Ta2W3Mo2 (Fmm2)

The starting structure is that of W (Im-3m), with 2/7 of the W replaced by Mo and 2/7 of the W replaced by Ta in one ordered arrangement.

We optimised the atoms and lattice with plane-wave PBEsol in Quantum ESPRESSO, keeping the symmetry. For comparison we relaxed it with the machine-learned potential PET-OMat-S.

Computing times, on virtual CPUs of a shared server
Method | k-points | One run
PBEsol (Quantum ESPRESSO) | 13×13×13 | 7.8 min on 16 CPUs
r2SCAN (VASP) | 13×13×13 | not given
PET-OMat-S | n/a | under 1 s on 1 CPU
One run is the wall time to compute the 7-atom cell from scratch, at fixed geometry with those k-points, plus any analysis of its bands, orbitals and charges, which differs between methods.

The density of states is a broadened average over interpolated bands, and can be 20% or more from the value at the Fermi level itself.

The crystal is orthorhombic (Fmm2). Its primitive cell in extended XYZ format, in Å:
7
Lattice="1.5844 2.2562 0 -1.5844 2.2562 0 -1.5844 0 15.6847" pbc="T T T"
Mo 0 2.256 2.27
Mo 0 2.256 6.647
Ta -1.584 2.256 8.912
Ta -1.584 2.256 13.483
W -1.584 2.256 0.083
W -1.584 2.256 4.465
W 0 2.256 11.195

Property | PBEsol | PET-OMat-S
Formation energy (eV/atom) | −0.060 | −0.054
Bulk modulus (GPa) | n/a | 250
Density of states within 0.4 eV of E_F (states/eV per atom) | 0.52 | n/a

At 0 K, PET-OMat-S finds no imaginary vibration in a supercell of 28 atoms.